Cr8BC3 (P422)

This crystal was modelled from Cr2B (I4/mcm) by replacing 75% of the B by C in an ordered pattern.

VASP relaxed the cell in r2SCAN, with PBE PAW potentials (B, C, Cr), a 520 eV cutoff, Gaussian smearing of 0.1 eV. A copy was also relaxed with PBEsol (VASP), the machine-learned potential SevenNet-l3i5 and r2SCAN-L (VASP).

Computing times, on virtual CPUs of a shared Intel Xeon server
Method | k-points | One run
r2SCAN (VASP) | 7×6×6 | 3.1 min on 1 CPU
PBEsol (VASP) | 7×6×6 | 1.9 min on 1 CPU
TPSS (VASP) | 7×6×6 | 4.2 min on 1 CPU
r2SCAN-L (VASP) | 7×6×6 | 3.1 min on 1 CPU
SevenNet-l3i5 | n/a | under 1 s on 1 CPU
One run is the wall time to compute the 12-atom cell from scratch, at fixed geometry with those k-points, plus any analysis of its bands, orbitals and charges, which differs between methods.

The properties listed below are for a state with no moment on Cr. The formation energy's elemental references include diamond-cubic C. r2SCAN-L is an orbital-free form of r2SCAN, which takes the density's Laplacian in place of the kinetic energy density. The density of states is a broadened average over interpolated bands, and can be 20% or more from the value at the Fermi level itself. A review of the runs doubts the formation energy from r2SCAN (VASP), as the reference from which the result counts may be unsound.

data_Cr8BC3
_symmetry_space_group_name_H-M 'P422'
_symmetry_Int_Tables_number 89
_cell_length_a 4.955
_cell_length_b 4.955
_cell_length_c 4.361
_cell_angle_alpha 90
_cell_angle_beta 90
_cell_angle_gamma 90
loop_
_atom_site_label
_atom_site_fract_x
_atom_site_fract_y
_atom_site_fract_z
C1 0 0 0.5
C2 0.5 0.5 0
C3 0 0 0
B1 0.5 0.5 0.5
Cr1 0.327 0.1669 0.2477

At 0 K, SevenNet-l3i5 finds it unstable, with imaginary vibration at the zone centre (down to 116i cm⁻¹). In r2SCAN it is unstable against its elements.

Formation energy (eV/atom): r2SCAN gives 0.119, PBEsol gives −0.136, SevenNet-l3i5 gives −0.202, r2SCAN-L gives −0.004
Volume per atom (Å³): r2SCAN gives 8.92, PBEsol gives 8.80, SevenNet-l3i5 gives 9.12, r2SCAN-L gives 8.98
Bulk modulus (GPa): SevenNet-l3i5 gives 297
Density of states within 0.4 eV of E_F (states/eV per atom): r2SCAN gives 0.82, PBEsol gives 0.87, r2SCAN-L gives 0.89

It has no band gap in r2SCAN, and the states at the Fermi level are mainly Cr d.